Relaxed structures: InSe

A uniaxial stress strained InSe along [1-100]. Positive strain is tensile. The atoms and the rest of the lattice relaxed, so that the only stress is the imposed one.

InSe (R3m), relaxed in PBEsol+D3 (SIESTA):
{"group": "R3m", "cell": {"a": 4.021, "c": 24.413}, "sites": [["In", "3a", 0, 0, 0.1107], ["In", "3a", 0, 0, 0.9977], ["Se", "3a", 0, 0, 0.2784], ["Se", "3a", 0, 0, 0.4969]]}

InSe (R3m), -1.5% uniaxial strain along [1-100], relaxed in r2SCAN+D3(BJ) (VASP):
{"group": "Cm", "cell": {"a": 6.864, "b": 4.042, "c": 8.784, "beta": 105.44}, "sites": [["In", "2a", 0.0031, 0, 0.0018], ["In", "2a", 0.391, 0.5, 0.6728], ["Se", "2a", 0.0038, 0.5, 0.5221], ["Se", "2a", 0.2185, 0.5, 0.1524]]}

InSe (R3m), -1.5% uniaxial strain along [1-100], relaxed in rev-vdW-DF2 (Quantum ESPRESSO):
{"group": "Cm", "cell": {"a": 6.921, "b": 4.075, "c": 8.748, "beta": 105.67}, "sites": [["In", "2a", 0.0037, 0, 0.0037], ["In", "2a", 0.3903, 0.5, 0.6711], ["Se", "2a", 0.002, 0.5, 0.5172], ["Se", "2a", 0.2204, 0.5, 0.1573]]}

InSe (R3m), -1.5% uniaxial strain along [1-100], relaxed in PBEsol+D3 (SIESTA):
{"group": "Cm", "cell": {"a": 6.86, "b": 4.041, "c": 8.497, "beta": 106.0}, "sites": [["In", "2a", 0.0048, 0, 0.0063], ["In", "2a", 0.3896, 0.5, 0.6685], ["Se", "2a", 0.2229, 0.5, 0.165], ["Se", "2a", 0.4991, 0, 0.5093]]}

InSe (R3m), +1.5% uniaxial strain along [1-100], relaxed in r2SCAN+D3(BJ) (VASP):
{"group": "Cm", "cell": {"a": 7.073, "b": 4.006, "c": 8.714, "beta": 105.39}, "sites": [["In", "2a", 0.3904, 0.5, 0.6714], ["In", "2a", 0.4989, 0.5, 0.0032], ["Se", "2a", 0.0106, 0.5, 0.5224], ["Se", "2a", 0.2166, 0.5, 0.1522]]}

InSe (R3m), +1.5% uniaxial strain along [1-100], relaxed in rev-vdW-DF2 (Quantum ESPRESSO):
{"group": "Cm", "cell": {"a": 7.132, "b": 4.041, "c": 8.668, "beta": 105.6}, "sites": [["In", "2a", 0.3898, 0.5, 0.6694], ["In", "2a", 0.4996, 0.5, 0.0053], ["Se", "2a", 0.0089, 0.5, 0.5171], ["Se", "2a", 0.2181, 0.5, 0.1574]]}

InSe (R3m), +1.5% uniaxial strain along [1-100], relaxed in PBEsol+D3 (SIESTA):
{"group": "Cm", "cell": {"a": 7.069, "b": 4.002, "c": 8.42, "beta": 105.87}, "sites": [["In", "2a", 0.0001, 0, 0.0079], ["In", "2a", 0.389, 0.5, 0.667], ["Se", "2a", 0.0069, 0.5, 0.5094], ["Se", "2a", 0.2204, 0.5, 0.1649]]}

InSe (R3m), +3% uniaxial strain along [1-100], relaxed in r2SCAN+D3(BJ) (VASP):
{"group": "Cm", "cell": {"a": 7.178, "b": 3.992, "c": 8.674, "beta": 105.46}, "sites": [["In", "2a", 0.3899, 0.5, 0.6705], ["In", "2a", 0.4973, 0.5, 0.0041], ["Se", "2a", 0.0132, 0.5, 0.5224], ["Se", "2a", 0.216, 0.5, 0.1522]]}

InSe (R3m), +3% uniaxial strain along [1-100], relaxed in rev-vdW-DF2 (Quantum ESPRESSO):
{"group": "Cm", "cell": {"a": 7.237, "b": 4.028, "c": 8.623, "beta": 105.64}, "sites": [["In", "2a", 0.3894, 0.5, 0.6684], ["In", "2a", 0.498, 0.5, 0.0063], ["Se", "2a", 0.0116, 0.5, 0.517], ["Se", "2a", 0.2174, 0.5, 0.1575]]}

InSe (R3m), +3% uniaxial strain along [1-100], relaxed in PBEsol+D3 (SIESTA):
{"group": "Cm", "cell": {"a": 7.174, "b": 3.987, "c": 8.379, "beta": 105.92}, "sites": [["In", "2a", 0.3886, 0.5, 0.6661], ["In", "2a", 0.4983, 0.5, 0.0088], ["Se", "2a", 0.0098, 0.5, 0.5093], ["Se", "2a", 0.2198, 0.5, 0.165]]}

InSe (R3m), +3% uniaxial strain along [1-100], other dimensions held, relaxed in r2SCAN+D3(BJ) (VASP):
{"group": "Cm", "cell": {"a": 7.177, "b": 4.023, "c": 8.769, "beta": 105.83}, "sites": [["In", "2a", 0.3893, 0.5, 0.6716], ["In", "2a", 0.4989, 0.5, 0.003], ["Se", "2a", 0.0107, 0.5, 0.5254], ["Se", "2a", 0.2175, 0.5, 0.1492]]}

InSe (R3m), +3% uniaxial strain along [1-100], other dimensions held, relaxed in rev-vdW-DF2 (Quantum ESPRESSO):
{"group": "Cm", "cell": {"a": 7.237, "b": 4.057, "c": 8.729, "beta": 106.04}, "sites": [["In", "2a", 0.3891, 0.5, 0.6696], ["In", "2a", 0.4992, 0.5, 0.005], ["Se", "2a", 0.0093, 0.5, 0.5202], ["Se", "2a", 0.2188, 0.5, 0.1543]]}

InSe (R3m), +3% uniaxial strain along [1-100], other dimensions held, relaxed in PBEsol+D3 (SIESTA):
{"group": "Cm", "cell": {"a": 7.173, "b": 4.021, "c": 8.482, "beta": 106.37}, "sites": [["In", "2a", 0.3885, 0.5, 0.6671], ["In", "2a", 0.4995, 0.5, 0.0076], ["Se", "2a", 0.0074, 0.5, 0.5124], ["Se", "2a", 0.221, 0.5, 0.162]]}
